Crystal record: BaHfWN4 (P21/m)

The starting structure is a calculated one from the Alexandria database (agm005055439).

VASP relaxed the cell in HSE06, with PBE PAW potentials (N, Ba_sv_GW, Hf_pv, W_sv), a 520 eV cutoff, Gaussian smearing of 0.02 eV, 25% exact exchange screened at 0.2 1/Å, Pulay mixing, and energies, forces and stresses corrected to twice the k-points along each axis by r2SCAN's change. That geometry also served for TPSS (VASP). A copy was also relaxed with r2SCAN (VASP) and the machine-learned potential PET-OMAD-S.

Computing times, on virtual CPUs of a shared Intel Xeon server
Method | k-points | One run
HSE06 (VASP) | 2×2×2 | 8.1 min on 8 CPUs
r2SCAN (VASP) | 5×5×4 | 4.1 min on 4 CPUs
TPSS (VASP) | 5×5×4 | 9.7 min on 2 CPUs
mTASK (VASP) | 5×5×4 | 29 min on 2 CPUs
HSE12 (VASP) | 3×3×2 | 5.5 min on 16 CPUs
PET-OMAD-S | n/a | under 1 s on 1 CPU
One run is the wall time to compute the 14-atom cell from scratch, at fixed geometry with those k-points, plus any analysis of its bands, orbitals and charges, which differs between methods. Semilocal runs correct the energies, forces and stresses of HSE06 (VASP) for a coarse k-mesh, and a single run's time leaves them out.

Spin-orbit coupling is left out of the properties listed below, though the crystal holds W. The HSE06 k-mesh is coarse, which can put its gap about 0.1 eV off.

data_BaHfWN4
_symmetry_space_group_name_H-M 'P21/m'
_symmetry_Int_Tables_number 11
_cell_length_a 5.727
_cell_length_b 5.878
_cell_length_c 7.365
_cell_angle_alpha 90
_cell_angle_beta 108.47
_cell_angle_gamma 90
loop_
_atom_site_label
_atom_site_fract_x
_atom_site_fract_y
_atom_site_fract_z
N1 0.0078 0.25 0.079
N2 0.0188 0.75 0.3035
N3 0.4541 0.5132 0.1726
Ba1 0.2214 0.25 0.439
Hf1 0.6778 0.75 0.0335
W1 0.2219 0.75 0.1506

Hf has 6 N at 2.13 to 2.34 Å; W has 4 N at 1.78 to 1.90 Å.

Method | Band gap (eV) | Formation energy (eV/atom) | Volume per atom (Å³)
HSE06 | 3.05 | −1.028 | 16.80
r2SCAN | 2.35 | −1.192 | 16.83
PET-OMAD-S | n/a | −1.051 | 16.55
TPSS | 2.06 | n/a | n/a

In HSE06 the gap is nearly direct; the conduction edge is mainly W d and Hf d.

At 0 K, PET-OMAD-S finds it unstable against strain.